Relaxed structures: YGe2SbTe5

Biaxial strain was applied to YGe2SbTe5 in the (0001) plane. Positive strain is tensile. Indices refer to the conventional cell of the ordered crystal (P3m1). The atoms and the rest of the lattice relaxed, so that the only stress is the imposed one.

YGe2SbTe5 (P3m1), -1.5% biaxial strain in the (0001) plane, relaxed in rev-vdW-DF2 (VASP):
{"group": "P3m1", "cell": {"a": 4.211, "c": 17.422}, "sites": [["Ge", "1b", "1/3", "2/3", 0.1049], ["Ge", "1c", "2/3", "1/3", 0.904], ["Sb", "1a", 0, 0, 0.321], ["Te", "1a", 0, 0, 0.9966], ["Te", "1b", "1/3", "2/3", 0.4193], ["Te", "1b", "1/3", "2/3", 0.7946], ["Te", "1c", "2/3", "1/3", 0.1963], ["Te", "1c", "2/3", "1/3", 0.5816], ["Y", "1a", 0, 0, 0.6817]]}

YGe2SbTe5 (P3m1), -0.75% biaxial strain in the (0001) plane, relaxed in rev-vdW-DF2 (VASP):
{"group": "P3m1", "cell": {"a": 4.243, "c": 17.319}, "sites": [["Ge", "1b", "1/3", "2/3", 0.1051], ["Ge", "1c", "2/3", "1/3", 0.9042], ["Sb", "1a", 0, 0, 0.3209], ["Te", "1a", 0, 0, 0.9966], ["Te", "1b", "1/3", "2/3", 0.419], ["Te", "1b", "1/3", "2/3", 0.7944], ["Te", "1c", "2/3", "1/3", 0.1963], ["Te", "1c", "2/3", "1/3", 0.5819], ["Y", "1a", 0, 0, 0.6816]]}

YGe2SbTe5 (P3m1), +0.75% biaxial strain in the (0001) plane, relaxed in rev-vdW-DF2 (VASP):
{"group": "P3m1", "cell": {"a": 4.308, "c": 17.118}, "sites": [["Ge", "1b", "1/3", "2/3", 0.1052], ["Ge", "1c", "2/3", "1/3", 0.9046], ["Sb", "1a", 0, 0, 0.3206], ["Te", "1a", 0, 0, 0.9966], ["Te", "1b", "1/3", "2/3", 0.4181], ["Te", "1b", "1/3", "2/3", 0.7943], ["Te", "1c", "2/3", "1/3", 0.1963], ["Te", "1c", "2/3", "1/3", 0.5828], ["Y", "1a", 0, 0, 0.6816]]}

YGe2SbTe5 (P3m1), +1.5% biaxial strain in the (0001) plane, relaxed in rev-vdW-DF2 (VASP):
{"group": "P3m1", "cell": {"a": 4.34, "c": 17.012}, "sites": [["Ge", "1b", "1/3", "2/3", 0.1053], ["Ge", "1c", "2/3", "1/3", 0.9048], ["Sb", "1a", 0, 0, 0.3204], ["Te", "1a", 0, 0, 0.9966], ["Te", "1b", "1/3", "2/3", 0.4177], ["Te", "1b", "1/3", "2/3", 0.7942], ["Te", "1c", "2/3", "1/3", 0.1962], ["Te", "1c", "2/3", "1/3", 0.5832], ["Y", "1a", 0, 0, 0.6817]]}

YGe2SbTe5 (P3m1), +1.5% biaxial strain in the (0001) plane, other dimensions held, relaxed in rev-vdW-DF2 (VASP):
{"group": "P3m1", "cell": {"a": 4.34, "c": 17.219}, "sites": [["Ge", "1b", "1/3", "2/3", 0.1049], ["Ge", "1c", "2/3", "1/3", 0.9048], ["Sb", "1a", 0, 0, 0.3194], ["Te", "1a", 0, 0, 0.9965], ["Te", "1b", "1/3", "2/3", 0.416], ["Te", "1b", "1/3", "2/3", 0.795], ["Te", "1c", "2/3", "1/3", 0.1957], ["Te", "1c", "2/3", "1/3", 0.5852], ["Y", "1a", 0, 0, 0.6826]]}
